Computed properties of Pb3ZnSnS5 (I4mm)

This crystal was modelled from Pb3CdSnS5 (I4mm; itself made from Pb4SnS5 by substitution) by replacing Cd by Zn.

How was it computed?
VASP relaxed the cell in PBEsol, with PBE PAW potentials (S, Zn, Sn_d, Pb_d), a 450 eV cutoff, Gaussian smearing of 0.02 eV. That geometry also served for the hybrid HSEsol (VASP). A copy was also relaxed with the machine-learned potential PET-OMAD-S.

Computing times, on virtual CPUs of a shared server
Method | k-points | One run
PBEsol (VASP) | 6×6×6 | 4.7 min on 1 CPU
HSEsol (VASP) | 3×3×3 | 3.7 min on 4 CPUs
PET-OMAD-S | n/a | under 1 s on 1 CPU
One run is the wall time to compute the 10-atom cell from scratch, at fixed geometry with those k-points, plus any analysis of its bands, orbitals and charges, which differs between methods.

A machine-learned potential finds that this structure, once disturbed, distorts and gains at least 56 meV per atom. The HSEsol k-mesh misses a band edge, which was reached by a step of 0.39 eV along the PBEsol bands. Spin-orbit coupling is left out of the properties listed below, though the crystal holds Pb. The formation energy's elemental references include the S8 molecule.

What does the calculation predict?
Method | Band gap (eV) | Formation energy (eV/atom) | Volume per atom (Å³)
PBEsol | 0.27 | −0.486 | 24.00
HSEsol | 0.81 | n/a | n/a
PET-OMAD-S | n/a | −0.494 | 23.90

What is known of its stability?
At 0 K, PET-OMAD-S finds it unstable, with imaginary vibration at the zone centre (down to 141i cm⁻¹).

Where are the atoms?
The crystal is tetragonal (I4mm). Its primitive cell in POSCAR format:
Pb3ZnSnS5
1.0
0 -4.1057 0
-4.1057 0 0
2.0528 -2.0528 -14.2365
S Zn Sn Pb
5 1 1 3
Direct
0.5173 0.4827 0.9655
0.6805 0.3195 0.639
0.0985 0.9015 0.8029
0.8961 0.1039 0.2078
0.3038 0.6962 0.3924
0.599 0.401 0.8019
0.0094 0.9906 0.9812
0.4025 0.5975 0.1949
0.7995 0.2005 0.4009
0.1932 0.8068 0.6135